Computed properties of Sc4GeSe3 (P2/c)

Sc4GeSe3 was modelled from Sc4GeSe3 (I4/mmm) by rearranging the Ge and Se atoms into a pattern of space group P2/c.

How was it computed?
Structure relaxed by r2SCAN in the program VASP. Relaxed separately: PBEsol (VASP) and the machine-learned potential PET-OMAD-S.

Computing times, on virtual CPUs of a shared Intel Xeon server
Method | k-points | One run
r2SCAN (VASP) | 5×5×4 | 4.2 min on 16 CPUs
PBEsol (VASP) | 5×5×4 | 2.8 min on 12 CPUs
OFR2 (VASP) | 5×5×4 | 4.5 min on 8 CPUs
PET-OMAD-S | n/a | under 1 s on 1 CPU
One run is the wall time to compute the 16-atom cell from scratch, at fixed geometry with those k-points, plus any analysis of its bands, orbitals and charges, which differs between methods.

The density of states is a broadened average over interpolated bands, and can be 20% or more from the value at the Fermi level itself.

Where are the atoms?
{"space_group": "P2/c (No. 13)", "abc_angstrom": [6.74, 7.773, 6.712], "angles": [90, 109.47, 90], "sites": [["Sc", "4g", 0.2382, 0.3811, 0.0014], ["Sc", "4g", 0.2419, 0.136, 0.4892], ["Ge", "2e", 0, 0.3764, 0.25], ["Se", "2f", 0.5, 0.1213, 0.25], ["Se", "2f", 0.5, 0.627, 0.25], ["Se", "2e", 0, 0.1225, 0.75]]}

What does the calculation predict?
Formation energy (eV/atom): r2SCAN gives −1.672, PBEsol gives −1.526, PET-OMAD-S gives −1.559
Volume per atom (Å³): r2SCAN gives 20.72, PBEsol gives 19.92, PET-OMAD-S gives 19.86
Bulk modulus (GPa): PET-OMAD-S gives 79
Density of states within 0.4 eV of E_F (states/eV per atom): r2SCAN gives 0.43, PBEsol gives 0.42

It has no band gap in r2SCAN, and the states at the Fermi level are mainly Sc d. r2SCAN in the program GPAW has no result, as it didn't converge within the allowed steps. PBEsol in the program GPAW has no result, as it didn't converge within the allowed steps.

What is known of its stability?
At 0 K, PET-OMAD-S finds no imaginary vibration in a supercell of 64 atoms.